Monoclinic Ag2PbTiS2Se2 from first principles

This crystal was modelled from Li2PbSnS2Se2 (C2) by replacing Li by Ag, then replacing Sn by Ti.

Method
Structure relaxed by PBEsol in our DFT code. Relaxed separately: the hybrid HSE06 (our DFT code) and the machine-learned potential PET-MAD-S 1.6.

Computing times, on virtual CPUs of a shared AMD EPYC server
Method | k-points | One run
PBEsol (our DFT code) | 5×5×5 | 71 s on 1 CPU
r2SCAN (our DFT code) | 5×5×5 | 96 s on 1 CPU
MGGAC (VASP) | 5×5×5 | not given
HSE06 (our DFT code) | 3×3×3 | 2.9 min on 1 CPU
PET-MAD-S 1.6 | n/a | under 1 s on 1 CPU
One run is the wall time to compute the 8-atom cell from scratch, at fixed geometry with those k-points, plus any analysis of its bands, orbitals and charges, which differs between methods. Semilocal runs correct the energies, forces and stresses of HSE06 (our DFT code) for a coarse k-mesh, and a single run's time leaves them out.

A machine-learned potential finds that this structure, once disturbed, distorts and gains at least 10 meV per atom. Spin-orbit coupling is left out of the properties listed below, though the crystal holds Pb. The formation energy's elemental references include the S8 molecule. The HSE06 k-mesh is coarse, which can put its gap about 0.1 eV off.

Structure
The crystal is monoclinic (C2). Its primitive cell in POSCAR format:
Ag2PbTiS2Se2
1.0
5.0263 -3.4754 0.1235
5.0263 3.4754 0.1235
-3.9044 0 5.2409
Ag S Se Ti Pb
2 2 2 1 1
Direct
0.1879 0.1398 0.2045
0.8602 0.8121 0.7955
0.9236 0.3828 0.4533
0.6172 0.0764 0.5467
0.3544 0.9732 0.8556
0.0268 0.6456 0.1444
0.978 0.022 0.5
0.537 0.463 0

Pb has 2 S at 2.92 and 4 Se at 3.13 to 3.35 Å.

Properties
Property | Method and value
Band gap (eV) | PBEsol gives 0.00, HSE06 gives 1.91
Formation energy (eV/atom) | PBEsol gives −0.528, HSE06 gives −0.652, PET-MAD-S 1.6 gives −0.697
Volume per atom (Å³) | PBEsol gives 23.31, HSE06 gives 26.53, PET-MAD-S 1.6 gives 24.63
Bulk modulus (GPa) | PET-MAD-S 1.6 gives 32
Harmonic-mean electron mass (m_e) | HSE06 gives 0.808

It has no band gap in PBEsol.

Stability
At 0 K, PBEsol finds it unstable, with imaginary vibration at the zone centre (down to 35i cm⁻¹).